Computed properties of Ca3AsF3 (P21/m)

Ca3AsF3 was derived from Ba3NF3 (P21/m) by replacing Ba by Ca, then replacing N by As.

Method
Structure relaxed by r2SCAN in our DFT code. Relaxed separately: the hybrid HSE06 (our DFT code) and PBEsol (our DFT code).

Computing times, on virtual CPUs of a shared AMD EPYC server
Method | k-points | One run
r2SCAN (our DFT code) | 4×8×3 | 2.3 min on 1 CPU
PBEsol (our DFT code) | 4×8×3 | 79 s on 1 CPU
r2SCAN+D3(BJ)-ATM (our DFT code) | 4×8×3 | 85 s on 1 CPU
RS-DDH (our DFT code) | 2×4×2 | 2.4 min on 1 CPU
HSE06 (our DFT code) | 3×5×2 | 1.9 min on 2 CPUs
One run is the wall time to compute the 14-atom cell from scratch, at fixed geometry with those k-points, plus any analysis of its bands, orbitals and charges, which differs between methods. One run of RS-DDH (our DFT code) leaves out the run for its permittivity. Semilocal runs correct the energies, forces and stresses of HSE06 (our DFT code) for a coarse k-mesh, and a single run's time leaves them out.

An atom moved by 2.3 Å as the cell relaxed, so its bonds may not be those that it was built with. A machine-learned potential finds that this structure, once disturbed, distorts and gains at least 27 meV per atom. The HSE06 k-mesh is coarse, which can put its gap about 0.05 eV off.

Structure
The crystal is monoclinic (P21/m). Its primitive cell in POSCAR format:
Ca3AsF3
1.0
7.4425 0 0.003
0 4.2185 0
-2.1387 0 9.5364
As F Ca
2 6 6
Direct
0.1823 0.75 0.681
0.8177 0.25 0.319
0.8891 0.75 0.0053
0.1109 0.25 0.9947
0.2839 0.75 0.207
0.7161 0.25 0.793
0.6272 0.75 0.5849
0.3728 0.25 0.4151
0.0978 0.75 0.3654
0.9022 0.25 0.6346
0.1805 0.75 0.9742
0.8195 0.25 0.0258
0.5611 0.75 0.3543
0.4389 0.25 0.6457

Properties
Property | r2SCAN | HSE06 | PBEsol
Band gap (eV) | 1.07 | 1.47 | 0.79
Formation energy (eV/atom) | −3.069 | −2.942 | −2.818
Volume per atom (Å³) | 21.39 | 21.72 | 21.03
Harmonic-mean electron mass (m_e) | 0.512 | 0.474 | 0.446
Highest TO phonon at Γ (cm⁻¹) | 464 | 446 | 456

In r2SCAN the gap is nearly direct; the valence edge is mainly As p. The hybrid RS-DDH in our DFT code disagrees on the band gap, giving 2.12 eV. Local-orbital LDA in the program CP2K disagrees on the band gap, giving 0.42 eV.

Stability
At 0 K, r2SCAN finds it unstable, with imaginary vibration at the zone centre (down to 104i cm⁻¹).